Relaxed structures: C4OS5

Hydrostatic pressure was applied to C4OS5. The atoms and the lattice relaxed at each pressure.

C4OS5 (Pc), relaxed in HSE06+D3 (VASP):
{"group": "Pc", "cell": {"a": 4.102, "b": 11.083, "c": 8.95, "beta": 106.32}, "sites": [["C", "2a", 0.3634, 0.3191, 0.5808], ["C", "2a", 0.4297, 0.2059, 0.6385], ["C", "2a", 0.7973, 0.3457, 0.8495], ["C", "2a", 0.9929, 0.1804, 0.371], ["O", "2a", 0.9982, 0.386, 0.9643], ["S", "2a", 0.0841, 0.3319, 0.3981], ["S", "2a", 0.2159, 0.0907, 0.5228], ["S", "2a", 0.5661, 0.4373, 0.6933], ["S", "2a", 0.7093, 0.1897, 0.8209], ["S", "2a", 0.7181, 0.1286, 0.2147]]}

C4OS5 (Pc), relaxed in rVV10 (our DFT code):
{"group": "Pc", "cell": {"a": 3.907, "b": 10.731, "c": 8.787, "beta": 103.52}, "sites": [["C", "2a", 0.3728, 0.3197, 0.582], ["C", "2a", 0.4245, 0.2003, 0.6371], ["C", "2a", 0.8029, 0.3406, 0.8579], ["C", "2a", 0.9872, 0.182, 0.364], ["O", "2a", 0.0068, 0.3787, 0.9749], ["S", "2a", 0.1024, 0.3392, 0.3955], ["S", "2a", 0.2002, 0.083, 0.5159], ["S", "2a", 0.5828, 0.441, 0.699], ["S", "2a", 0.6928, 0.1772, 0.8238], ["S", "2a", 0.7025, 0.1345, 0.2037]]}

C4OS5 (Pc), relaxed in r2SCAN+D3(BJ) (our DFT code):
{"group": "Pc", "cell": {"a": 3.905, "b": 10.782, "c": 8.829, "beta": 103.9}, "sites": [["C", "2a", 0.3714, 0.319, 0.5822], ["C", "2a", 0.4247, 0.2008, 0.6373], ["C", "2a", 0.8031, 0.3402, 0.8544], ["C", "2a", 0.9871, 0.1821, 0.3671], ["O", "2a", 0.0065, 0.3782, 0.9697], ["S", "2a", 0.0989, 0.3373, 0.3982], ["S", "2a", 0.201, 0.0851, 0.5177], ["S", "2a", 0.5821, 0.4385, 0.6974], ["S", "2a", 0.695, 0.1792, 0.8215], ["S", "2a", 0.7051, 0.1342, 0.2084]]}

C4OS5 (Pc), relaxed in r2SCAN+D4 (our DFT code):
{"group": "Pc", "cell": {"a": 3.925, "b": 10.814, "c": 8.858, "beta": 104.16}, "sites": [["C", "2a", 0.3701, 0.319, 0.5821], ["C", "2a", 0.4257, 0.2014, 0.6373], ["C", "2a", 0.8025, 0.341, 0.8537], ["C", "2a", 0.9879, 0.1818, 0.3678], ["O", "2a", 0.0053, 0.3793, 0.9687], ["S", "2a", 0.0964, 0.3368, 0.3987], ["S", "2a", 0.2035, 0.0856, 0.5183], ["S", "2a", 0.5792, 0.4386, 0.6969], ["S", "2a", 0.6974, 0.1804, 0.821], ["S", "2a", 0.7069, 0.1334, 0.2094]]}

C4OS5 (Pc), at 2 GPa, relaxed in HSE06+D3 (VASP):
{"group": "Pc", "cell": {"a": 3.808, "b": 10.432, "c": 8.595, "beta": 103.5}, "sites": [["C", "2a", 0.3747, 0.32, 0.5815], ["C", "2a", 0.4231, 0.1983, 0.6372], ["C", "2a", 0.8051, 0.3391, 0.8585], ["C", "2a", 0.9843, 0.1818, 0.363], ["O", "2a", 0.0144, 0.3774, 0.9775], ["S", "2a", 0.1048, 0.3397, 0.3937], ["S", "2a", 0.1941, 0.0808, 0.5145], ["S", "2a", 0.5896, 0.4412, 0.7007], ["S", "2a", 0.692, 0.1754, 0.8252], ["S", "2a", 0.6927, 0.1351, 0.202]]}

C4OS5 (Pc), at 2 GPa, relaxed in rVV10 (our DFT code):
{"group": "Pc", "cell": {"a": 3.745, "b": 10.358, "c": 8.557, "beta": 101.89}, "sites": [["C", "2a", 0.3781, 0.3208, 0.5822], ["C", "2a", 0.4192, 0.1968, 0.6371], ["C", "2a", 0.8113, 0.3381, 0.8617], ["C", "2a", 0.9793, 0.183, 0.3606], ["O", "2a", 0.0244, 0.3749, 0.9803], ["S", "2a", 0.1121, 0.3438, 0.3927], ["S", "2a", 0.1856, 0.0776, 0.5131], ["S", "2a", 0.5981, 0.4442, 0.7014], ["S", "2a", 0.6829, 0.1705, 0.827], ["S", "2a", 0.6838, 0.1389, 0.1977]]}

C4OS5 (Pc), at 2 GPa, relaxed in r2SCAN+D4 (our DFT code):
{"group": "Pc", "cell": {"a": 3.735, "b": 10.358, "c": 8.559, "beta": 102.17}, "sites": [["C", "2a", 0.3765, 0.3202, 0.5825], ["C", "2a", 0.4203, 0.1969, 0.637], ["C", "2a", 0.8109, 0.3376, 0.8595], ["C", "2a", 0.9796, 0.1829, 0.3626], ["O", "2a", 0.0229, 0.3745, 0.9771], ["S", "2a", 0.1081, 0.3424, 0.395], ["S", "2a", 0.1877, 0.079, 0.5137], ["S", "2a", 0.5961, 0.4423, 0.7009], ["S", "2a", 0.686, 0.1717, 0.8251], ["S", "2a", 0.6867, 0.1384, 0.2004]]}

C4OS5 (Pc), at 4 GPa, relaxed in HSE06+D3 (VASP):
{"group": "Pc", "cell": {"a": 3.673, "b": 10.137, "c": 8.413, "beta": 101.99}, "sites": [["C", "2a", 0.3772, 0.3208, 0.5819], ["C", "2a", 0.4203, 0.1952, 0.6371], ["C", "2a", 0.81, 0.3376, 0.861], ["C", "2a", 0.9797, 0.1817, 0.3608], ["O", "2a", 0.0256, 0.3752, 0.9813], ["S", "2a", 0.1099, 0.3429, 0.3921], ["S", "2a", 0.1866, 0.0759, 0.5122], ["S", "2a", 0.5981, 0.444, 0.7027], ["S", "2a", 0.681, 0.1372, 0.1977], ["S", "2a", 0.6865, 0.1701, 0.8272]]}

C4OS5 (Pc), at 4 GPa, relaxed in rVV10 (our DFT code):
{"group": "Pc", "cell": {"a": 3.652, "b": 10.134, "c": 8.418, "beta": 100.87}, "sites": [["C", "2a", 0.3798, 0.3217, 0.5824], ["C", "2a", 0.4163, 0.1949, 0.6372], ["C", "2a", 0.8164, 0.3373, 0.8631], ["C", "2a", 0.9749, 0.1831, 0.3593], ["O", "2a", 0.0356, 0.3735, 0.9825], ["S", "2a", 0.1154, 0.3463, 0.3914], ["S", "2a", 0.1787, 0.0741, 0.512], ["S", "2a", 0.6053, 0.4467, 0.7023], ["S", "2a", 0.674, 0.141, 0.1948], ["S", "2a", 0.6785, 0.1671, 0.8287]]}

C4OS5 (Pc), at 4 GPa, relaxed in r2SCAN+D3(BJ) (our DFT code):
{"group": "Pc", "cell": {"a": 3.629, "b": 10.094, "c": 8.394, "beta": 100.99}, "sites": [["C", "2a", 0.3787, 0.3214, 0.5827], ["C", "2a", 0.417, 0.1946, 0.6372], ["C", "2a", 0.8165, 0.3367, 0.8616], ["C", "2a", 0.9746, 0.183, 0.3607], ["O", "2a", 0.0353, 0.3729, 0.9802], ["S", "2a", 0.1122, 0.3454, 0.3932], ["S", "2a", 0.1798, 0.0748, 0.5122], ["S", "2a", 0.6045, 0.4454, 0.7022], ["S", "2a", 0.6756, 0.1406, 0.1965], ["S", "2a", 0.6805, 0.1676, 0.8274]]}

C4OS5 (Pc), at 4 GPa, relaxed in r2SCAN+D4 (our DFT code):
{"group": "Pc", "cell": {"a": 3.635, "b": 10.107, "c": 8.403, "beta": 101.07}, "sites": [["C", "2a", 0.3785, 0.3213, 0.5827], ["C", "2a", 0.4173, 0.1948, 0.6372], ["C", "2a", 0.8162, 0.3368, 0.8614], ["C", "2a", 0.9749, 0.183, 0.3608], ["O", "2a", 0.0346, 0.373, 0.9799], ["S", "2a", 0.1119, 0.3453, 0.3934], ["S", "2a", 0.1804, 0.0751, 0.5123], ["S", "2a", 0.6039, 0.4452, 0.7021], ["S", "2a", 0.6762, 0.1405, 0.1968], ["S", "2a", 0.681, 0.1678, 0.8271]]}

C4OS5 (Pc), at 8 GPa, relaxed in HSE06+D3 (VASP):
{"group": "Pc", "cell": {"a": 3.52, "b": 9.781, "c": 8.197, "beta": 100.2}, "sites": [["C", "2a", 0.3794, 0.3222, 0.5822], ["C", "2a", 0.4156, 0.1921, 0.6374], ["C", "2a", 0.8174, 0.3367, 0.8629], ["C", "2a", 0.9736, 0.1812, 0.359], ["O", "2a", 0.0433, 0.3735, 0.9841], ["S", "2a", 0.1145, 0.3468, 0.3904], ["S", "2a", 0.1765, 0.0698, 0.5109], ["S", "2a", 0.609, 0.4483, 0.7037], ["S", "2a", 0.6667, 0.1399, 0.1936], ["S", "2a", 0.6788, 0.1648, 0.8298]]}

C4OS5 (Pc), at 8 GPa, relaxed in rVV10 (our DFT code):
{"group": "Pc", "cell": {"a": 3.534, "b": 9.835, "c": 8.23, "beta": 99.47}, "sites": [["C", "2a", 0.3814, 0.323, 0.5826], ["C", "2a", 0.4123, 0.1925, 0.6376], ["C", "2a", 0.8231, 0.3368, 0.8643], ["C", "2a", 0.969, 0.1828, 0.3582], ["O", "2a", 0.0513, 0.3721, 0.9845], ["S", "2a", 0.1181, 0.3494, 0.39], ["S", "2a", 0.1702, 0.0691, 0.5114], ["S", "2a", 0.6147, 0.4504, 0.7027], ["S", "2a", 0.6615, 0.1436, 0.1917], ["S", "2a", 0.673, 0.163, 0.8309]]}

C4OS5 (Pc), at 8 GPa, relaxed in r2SCAN+D3(BJ) (our DFT code):
{"group": "Pc", "cell": {"a": 3.509, "b": 9.773, "c": 8.196, "beta": 99.56}, "sites": [["C", "2a", 0.3802, 0.3229, 0.5829], ["C", "2a", 0.4133, 0.1921, 0.6375], ["C", "2a", 0.8234, 0.3364, 0.8632], ["C", "2a", 0.9686, 0.1825, 0.3593], ["O", "2a", 0.0513, 0.3716, 0.9827], ["S", "2a", 0.1148, 0.3488, 0.3915], ["S", "2a", 0.1717, 0.0693, 0.5114], ["S", "2a", 0.6136, 0.4496, 0.7029], ["S", "2a", 0.6628, 0.1431, 0.1927], ["S", "2a", 0.6752, 0.1632, 0.8298]]}

C4OS5 (Pc), at 8 GPa, relaxed in r2SCAN+D4 (our DFT code):
{"group": "Pc", "cell": {"a": 3.513, "b": 9.781, "c": 8.202, "beta": 99.61}, "sites": [["C", "2a", 0.3801, 0.3228, 0.5829], ["C", "2a", 0.4133, 0.1922, 0.6375], ["C", "2a", 0.8231, 0.3364, 0.863], ["C", "2a", 0.9689, 0.1826, 0.3594], ["O", "2a", 0.0507, 0.3718, 0.9825], ["S", "2a", 0.1147, 0.3487, 0.3917], ["S", "2a", 0.1719, 0.0696, 0.5115], ["S", "2a", 0.6133, 0.4494, 0.7028], ["S", "2a", 0.6634, 0.143, 0.1929], ["S", "2a", 0.6754, 0.1634, 0.8296]]}
